GaInSb2 (C2/m)

GaInSb2 was built from GaAlSb2 (C2/m; itself made from GaSb by substitution) by replacing Al by In.

Method
The DFT code relaxed the cell in PBE, with the DFT code's soft PAW datasets, plane waves to 420 eV, Gaussian smearing of 0.1 eV. A copy was also relaxed with the machine-learned potential SevenNet-0 and r2SCAN.

Computing times, on virtual CPUs of a shared Intel Xeon (Granite Rapids) server
Method | k-points | One run
PBE | 12×12×5 | 2.5 min on 1 CPU
r2SCAN | 12×12×5 | 1.7 min on 1 CPU
SevenNet-0 | n/a | under 1 s on 1 CPU
One run is the wall time to compute the 4-atom cell from scratch, at fixed geometry with those k-points, plus any analysis of its bands, orbitals and charges, which differs between methods.

A machine-learned potential finds that this structure, once disturbed, distorts and gains at least 12 meV per atom. The density of states is a broadened average over interpolated bands, and can be 20% or more from the value at the Fermi level itself. PBE: This metal's shear constants change too much with the k-mesh or smearing to give. The Fermi velocity is from interpolated bands, which at times puts it 10 to 20% too low.

Structure
The crystal is monoclinic (C2/m). Its primitive cell in fractional coordinates:
a, b, c = 4.306, 4.306, 8.031 Å; α, β, γ = 96.07°, 96.07°, 44.99°
In 0 0 0
Ga 0.5 0.5 0.5
Sb 0.2422 0.2422 0.7296
Sb 0.7578 0.7578 0.2704

Properties
Property | PBE | SevenNet-0 | r2SCAN
Formation energy (eV/atom) | 0.024 | 0.024 | n/a
Volume per atom (Å³) | 26.14 | 26.27 | 25.37
Bulk modulus (GPa) | 49 | 39 | n/a
Density of states at E_F (states/eV per atom) | 0.42 | n/a | 0.36
Highest phonon at Γ (cm⁻¹) | 131 | 108 | 138
Mean Fermi velocity (10⁵ m/s) | 9.6 | n/a | 10.6

It has no band gap in PBE.

Stability
At 0 K, PBE finds no imaginary vibration at the zone centre, though SevenNet-0 finds a vibration that is very soft or unstable. In PBE it is unstable against its elements.